Trigonal CdSnO3 from first principles

This crystal was built from ZnSnO3 (R32; itself made from In2O3 by substitution) by relaxing it anew from a structure of space group R3c, then replacing Zn by Cd.

VASP relaxed the cell in PBEsol, with PBE PAW potentials (O, Cd, Sn_d), a 520 eV cutoff, Gaussian smearing of 0.02 eV. That geometry also served for the hybrid HSE06@PBE (GPAW) and LAK (VASP). A copy was also relaxed with the machine-learned potential MACE-MPA-0.

Computing times, on virtual CPUs of a shared server
Method | k-points | One run
PBEsol (VASP) | 6×6×6 | not given
LAK (VASP) | 6×6×6 | not given
HSE06@PBE (GPAW) | 3×3×3 | 2.4 min on 4 CPUs
MACE-MPA-0 | n/a | under 1 s on 1 CPU
One run is the wall time to compute the 10-atom cell from scratch, at fixed geometry with those k-points, plus any analysis of its bands, orbitals and charges, which differs between methods.

{"space_group": "R3c (No. 161, hexagonal axes)", "abc_angstrom": [5.545, 5.545, 14.074], "angles": [90, 90, 120], "sites": [["O", "18b", 0.0483, 0.318, 0.0922], ["Cd", "6a", 0, 0, 0.2263], ["Sn", "6a", 0, 0, 0.4985]]}

Cd has 6 O at 2.21 to 2.50 Å; Sn has 6 O at 2.06 to 2.11 Å.

Band gap (eV): PBEsol gives 0.72, HSE06@PBE gives 2.34, LAK gives 1.75
Formation energy (eV/atom): PBEsol gives −1.501, MACE-MPA-0 gives −1.557
Volume per atom (Å³): PBEsol gives 12.49, MACE-MPA-0 gives 12.84
Bulk modulus (GPa): MACE-MPA-0 gives 147
Harmonic-mean electron mass (m_e): PBEsol gives 0.150, LAK gives 0.204
Harmonic-mean hole mass (m_e): PBEsol gives 2.08, LAK gives 2.30

In PBEsol the gap is direct; the valence edge is mainly O p; the conduction edge is mainly Sn s, O s and Cd s.

A sample of this composition has been made, with a cell that fits Pnma (quoted by Lebedev, 2009).

At 0 K, MACE-MPA-0 finds no imaginary vibration in a supercell of 80 atoms.